Computed properties of RhGaSb (F-43m)

The starting structure is a calculated one from the Open Quantum Materials Database.

r2SCAN: meta-GGA DFT (VASP), gave the structure
PBEsol: plane-wave DFT (GPAW), relaxed for itself
PET-OMat-S: machine-learned potential, relaxed for itself

Computing times, on virtual CPUs of a shared Intel Xeon server
Method | k-points | One run
r2SCAN (VASP) | 11×11×11 | not given
r2SCAN (GPAW) | 11×11×11 | 64 s on 4 CPUs
PBEsol (GPAW) | 11×11×11 | 44 s on 2 CPUs
r2SCAN+rVV10 (VASP) | 11×11×11 | not given
PET-OMat-S | n/a | under 1 s on 1 CPU
PBEsol+DMFT (w2dynamics) | 10×10×10 | not given
One run is the wall time to compute the 3-atom cell from scratch, at fixed geometry with those k-points, plus any analysis of its bands, orbitals and charges, which differs between methods. DMFT's k-points and times are for primitive cells, which can have fewer atoms, and one run covers its bands and all the iterations of its loop.

The Fermi velocity is from interpolated bands, which at times puts it 10 to 20% too low. The density of states is a broadened average over interpolated bands, and can be 20% or more from the value at the Fermi level itself.

data_RhGaSb
_symmetry_space_group_name_H-M 'F-43m'
_symmetry_Int_Tables_number 216
_cell_length_a 6.125
_cell_length_b 6.125
_cell_length_c 6.125
_cell_angle_alpha 90
_cell_angle_beta 90
_cell_angle_gamma 90
loop_
_atom_site_label
_atom_site_fract_x
_atom_site_fract_y
_atom_site_fract_z
Ga1 0.25 0.25 0.25
Rh1 0 0 0
Sb1 0.25 0.25 0.75

Formation energy (eV/atom): r2SCAN gives −0.446, PBEsol gives −0.440, PET-OMat-S gives −0.404
Volume per atom (Å³): r2SCAN gives 19.15, PBEsol gives 18.97, PET-OMat-S gives 19.71
Bulk modulus (GPa): PBEsol gives 126, PET-OMat-S gives 104
Density of states at E_F (states/eV per atom): r2SCAN gives 0.38, PBEsol gives 0.41
Highest phonon at Γ (cm⁻¹): PBEsol gives 177, PET-OMat-S gives 169
Mean Fermi velocity (10⁵ m/s): r2SCAN gives 8.0, PBEsol gives 7.5

It has no band gap in r2SCAN. Dynamical mean-field theory (PBEsol+DMFT in w2dynamics; U = 4.5 eV and J = 0.67 eV on Rh d; a static U of 2 eV on Sb p) describes the paramagnet at 600 K. Such results depend on U and J, and some true Mott insulators stay metals. The paramagnet is a Fermi liquid. It has a mass enhancement of 1.0 and no large unscreened d moment.

At 0 K, PBEsol finds no imaginary vibration at the zone centre.